Computed properties of Ti4IrZn3 (Pmmm)

Ti4IrZn3 was modelled from Hf4IrZn3 (Pmmm) by replacing Hf by Ti.

How was it computed?
Structure relaxed by PBEsol in our DFT code. Relaxed separately: r2SCAN (our DFT code).

Computing times, on virtual CPUs of a shared AMD EPYC server
Method | k-points | One run
PBEsol (our DFT code) | 11×8×4 | 48 s on 1 CPU
OFR2 (VASP) | 11×8×4 | not given
r2SCAN (our DFT code) | 11×8×4 | 53 s on 1 CPU
One run is the wall time to compute the 8-atom cell from scratch, at fixed geometry with those k-points, plus any analysis of its bands, orbitals and charges, which differs between methods.

The density of states is a broadened average over interpolated bands, and can be 20% or more from the value at the Fermi level itself.

Where are the atoms?
data_Ti4IrZn3
_symmetry_space_group_name_H-M 'Pmmm'
_symmetry_Int_Tables_number 47
_cell_length_a 3.546
_cell_length_b 4.08
_cell_length_c 8.138
_cell_angle_alpha 90
_cell_angle_beta 90
_cell_angle_gamma 90
loop_
_atom_site_label
_atom_site_fract_x
_atom_site_fract_y
_atom_site_fract_z
Zn1 0.5 0.5 0.5
Zn2 0.5 0 0.2487
Ti1 0 0 0
Ti2 0 0 0.5
Ti3 0 0.5 0.2452
Ir1 0.5 0.5 0

What does the calculation predict?
Property | Method and value
Formation energy (eV/atom) | PBEsol gives −0.391, r2SCAN gives −0.422
Volume per atom (Å³) | PBEsol gives 14.72, r2SCAN gives 15.09
Bulk modulus (GPa) | PBEsol gives 145, r2SCAN gives 147
Density of states at E_F (states/eV per atom) | PBEsol gives 0.86, r2SCAN gives 0.67
Shear modulus (GPa) | PBEsol gives 40, r2SCAN gives 45
Debye temperature from elasticity (K) | PBEsol gives 305, r2SCAN gives 321
Highest phonon at Γ (cm⁻¹) | PBEsol gives 312, r2SCAN gives 314

It has no band gap in PBEsol, and the states at the Fermi level are mainly Ti d. The machine-learned potential PET-MAD-S 1.6 has no result, as it relaxes the crystal to another structure.

What is known of its stability?
At 0 K, PBEsol finds no imaginary vibration at the zone centre.